Relaxed structures: MgZnO2

A uniaxial stress strained MgZnO2 along [11-20]. Positive strain is tensile. The atoms and the rest of the lattice relaxed, so that the only stress is the imposed one.

MgZnO2 (P3m1), relaxed in LDA+U (VASP):
{"group": "P3m1", "cell": {"a": 3.2, "c": 5.004}, "sites": [["Mg", "1b", "1/3", "2/3", 0.5039], ["O", "1b", "1/3", "2/3", 0.1102], ["O", "1c", "2/3", "1/3", 0.6156], ["Zn", "1c", "2/3", "1/3", 0.9982]]}

MgZnO2 (P3m1), -3% uniaxial strain along [11-20], relaxed in r2SCAN (VASP):
{"group": "Cm", "cell": {"a": 5.712, "b": 3.166, "c": 5.18, "beta": 90.06}, "sites": [["Mg", "2a", 0.1646, 0.5, 0.4989], ["O", "2a", 0.1624, 0.5, 0.88], ["O", "2a", 0.337, 0, 0.3875], ["Zn", "2a", 0.336, 0, 0.0056]]}

MgZnO2 (P3m1), -3% uniaxial strain along [11-20], relaxed in LDA+U (VASP):
{"group": "Cm", "cell": {"a": 5.605, "b": 3.104, "c": 5.056, "beta": 90.03}, "sites": [["Mg", "2a", 0.1645, 0.5, 0.4986], ["O", "2a", 0.1624, 0.5, 0.8872], ["O", "2a", 0.3374, 0, 0.3819], ["Zn", "2a", 0.3356, 0, 0.0043]]}

MgZnO2 (P3m1), -1.5% uniaxial strain along [11-20], relaxed in r2SCAN (VASP):
{"group": "Cm", "cell": {"a": 5.683, "b": 3.214, "c": 5.154, "beta": 90.01}, "sites": [["Mg", "2a", 0.1657, 0.5, 0.4978], ["O", "2a", 0.1644, 0.5, 0.8814], ["O", "2a", 0.3354, 0, 0.3887], ["Zn", "2a", 0.3345, 0, 0.0041]]}

MgZnO2 (P3m1), -1.5% uniaxial strain along [11-20], relaxed in LDA+U (VASP):
{"group": "Cm", "cell": {"a": 5.574, "b": 3.152, "c": 5.03, "beta": 90.02}, "sites": [["Mg", "2a", 0.1656, 0.5, 0.4974], ["O", "2a", 0.1645, 0.5, 0.8884], ["O", "2a", 0.3355, 0, 0.3831], ["Zn", "2a", 0.3344, 0, 0.003]]}

MgZnO2 (P3m1), +1.5% uniaxial strain along [11-20], relaxed in r2SCAN (VASP):
{"group": "Cm", "cell": {"a": 5.614, "b": 3.312, "c": 5.105, "beta": 90.01}, "sites": [["Mg", "2a", 0.3326, 0, 0.4955], ["O", "2a", 0.1692, 0.5, 0.3908], ["O", "2a", 0.3307, 0, 0.884], ["Zn", "2a", 0.1676, 0.5, 0.0017]]}

MgZnO2 (P3m1), +1.5% uniaxial strain along [11-20], relaxed in LDA+U (VASP):
{"group": "Cm", "cell": {"a": 5.51, "b": 3.248, "c": 4.973, "beta": 90.01}, "sites": [["Mg", "2a", 0.3323, 0, 0.4946], ["O", "2a", 0.1689, 0.5, 0.3858], ["O", "2a", 0.3311, 0, 0.8912], ["Zn", "2a", 0.1677, 0.5, 0.0004]]}

MgZnO2 (P3m1), +3% uniaxial strain along [11-20], relaxed in r2SCAN (VASP):
{"group": "Cm", "cell": {"a": 5.577, "b": 3.361, "c": 5.078, "beta": 90.04}, "sites": [["Mg", "2a", 0.3314, 0, 0.4943], ["O", "2a", 0.1713, 0.5, 0.3919], ["O", "2a", 0.3283, 0, 0.8853], ["Zn", "2a", 0.169, 0.5, 0.0005]]}

MgZnO2 (P3m1), +3% uniaxial strain along [11-20], relaxed in LDA+U (VASP):
{"group": "Cm", "cell": {"a": 5.479, "b": 3.296, "c": 4.938, "beta": 90.03}, "sites": [["Mg", "2a", 0.3311, 0, 0.4928], ["O", "2a", 0.1711, 0.5, 0.3875], ["O", "2a", 0.3289, 0, 0.8929], ["Zn", "2a", 0.1689, 0.5, 0.9988]]}

MgZnO2 (P3m1), +3% uniaxial strain along [11-20], other dimensions held, relaxed in r2SCAN (VASP):
{"group": "Cm", "cell": {"a": 5.652, "b": 3.361, "c": 5.13, "beta": 90.0}, "sites": [["Mg", "2a", 0.3323, 0, 0.505], ["O", "2a", 0.17, 0.5, 0.6091], ["O", "2a", 0.3299, 0, 0.1151], ["Zn", "2a", 0.1677, 0.5, 0.9989]]}

MgZnO2 (P3m1), +3% uniaxial strain along [11-20], other dimensions held, relaxed in LDA+U (VASP):
{"group": "Cm", "cell": {"a": 5.542, "b": 3.296, "c": 5.003, "beta": 90.0}, "sites": [["Mg", "2a", 0.3317, 0, 0.506], ["O", "2a", 0.1697, 0.5, 0.6141], ["O", "2a", 0.3304, 0, 0.1082], ["Zn", "2a", 0.1682, 0.5, 0.9997]]}
